Relaxed structures: SrRuSi2

Films of SrRuSi2 were cut with (010) or (100) faces. Each has the bulk's composition, and bare surfaces. Indices refer to the conventional cell of the ordered crystal (P21/m). The in-plane lattice was held at the bulk's, and all atoms relaxed.

SrRuSi2 (P21/m), relaxed in PBEsol:
{"group": "P2_1/m", "cell": {"a": 4.605, "b": 4.026, "c": 8.355, "beta": 102.93}, "sites": [["Ru", "2e", 0.3797, 0.75, 0.6108], ["Si", "2e", 0.17, 0.25, 0.4916], ["Si", "2e", 0.4655, 0.75, 0.9074], ["Sr", "2e", 0.0816, 0.75, 0.1966]]}

SrRuSi2 (P21/m), relaxed in r2SCAN+rVV10:
{"group": "P2_1/m", "cell": {"a": 4.624, "b": 4.03, "c": 8.416, "beta": 102.9}, "sites": [["Ru", "2e", 0.3788, 0.75, 0.6113], ["Si", "2e", 0.1714, 0.25, 0.4926], ["Si", "2e", 0.4663, 0.75, 0.9084], ["Sr", "2e", 0.0815, 0.75, 0.1967]]}

The (010) surface of SrRuSi2 (P21/m), 8.1 Å film, relaxed in r2SCAN:
16
Lattice="8.4411 0.009 0 -1.0378 4.5189 0 0 0 19.0394" pbc="T T F"
Sr 1.805 0.45 6.133
Si 3.801 3.901 6.463
Ru 4.983 1.795 6.593
Si 7.257 2.188 6.55
Si 0.462 2.484 8.141
Ru 2.795 2.854 8.342
Si 4.104 0.834 8.507
Sr 5.949 4.166 8.682
Sr 1.455 0.362 10.357
Si 3.3 3.694 10.533
Ru 4.608 1.674 10.697
Si 6.942 2.044 10.898
Ru 2.42 2.733 12.447
Si 0.147 2.34 12.489
Si 3.603 0.627 12.576
Sr 5.598 4.078 12.906

The (010) surface of SrRuSi2 (P21/m), 8.1 Å film, relaxed in PBEsol:
16
Lattice="8.3553 0.0013 0 -1.0313 4.4878 0 0 0 19.0394" pbc="T T F"
Sr 1.685 0.425 6.274
Si 3.676 3.866 6.466
Ru 4.852 1.775 6.588
Si 7.123 2.149 6.594
Si 0.326 2.443 8.341
Ru 2.708 2.825 8.368
Si 4.019 0.82 8.516
Sr 5.83 4.122 8.647
Sr 1.494 0.367 10.392
Si 3.305 3.67 10.524
Ru 4.616 1.664 10.671
Si 6.998 2.046 10.699
Si 0.201 2.34 12.445
Ru 2.472 2.714 12.452
Si 3.648 0.623 12.574
Sr 5.639 4.064 12.766

The (100) surface of SrRuSi2 (P21/m), 9.0 Å film, relaxed in r2SCAN:
16
Lattice="4.0398 0 0 0 8.4411 0 0 0 21.2428" pbc="T T F"
Sr 3.03 1.81 6.615
Si 1.01 4.357 7.111
Ru 3.03 4.857 8.002
Si 3.03 7.223 8.044
Si 1.01 0.213 8.405
Ru 1.01 2.659 8.919
Si 3.03 3.444 9.89
Sr 1.01 5.855 10.309
Sr 3.03 0.501 10.934
Si 1.01 2.912 11.353
Ru 3.03 3.697 12.324
Si 3.03 6.143 12.838
Ru 1.01 1.499 13.241
Si 1.01 7.574 13.199
Si 3.03 1.999 14.132
Sr 1.01 4.546 14.628

The (100) surface of SrRuSi2 (P21/m), 9.0 Å film, relaxed in PBEsol:
16
Lattice="4.0256 0 0 0 8.3553 0 0 0 21.2428" pbc="T T F"
Sr 3.019 1.797 6.664
Si 1.006 4.341 7.107
Ru 3.019 4.811 8.012
Si 3.019 7.159 8.068
Si 1.006 0.229 8.445
Ru 1.006 2.648 8.915
Si 3.019 3.417 9.899
Sr 1.006 5.795 10.307
Sr 3.019 0.496 10.936
Si 1.006 2.874 11.344
Ru 3.019 3.644 12.328
Si 3.019 6.062 12.798
Ru 1.006 1.48 13.231
Si 1.006 7.488 13.175
Si 3.019 1.951 14.136
Sr 1.006 4.494 14.579

The (100) surface of SrRuSi2 (P21/m), 9.0 Å film, relaxed in r2SCAN+rVV10:
16
Lattice="4.0299 0 0 0 8.4162 0 0 0 21.2428" pbc="T T F"
Sr 3.022 1.808 6.616
Si 1.007 4.352 7.108
Ru 3.022 4.844 8.008
Si 3.022 7.206 8.05
Si 1.007 0.217 8.414
Ru 1.007 2.654 8.919
Si 3.022 3.435 9.894
Sr 1.007 5.84 10.309
Sr 3.022 0.497 10.934
Si 1.007 2.903 11.349
Ru 3.022 3.683 12.324
Si 3.022 6.12 12.829
Ru 1.007 1.493 13.234
Si 1.007 7.548 13.193
Si 3.022 1.985 14.135
Sr 1.007 4.529 14.627
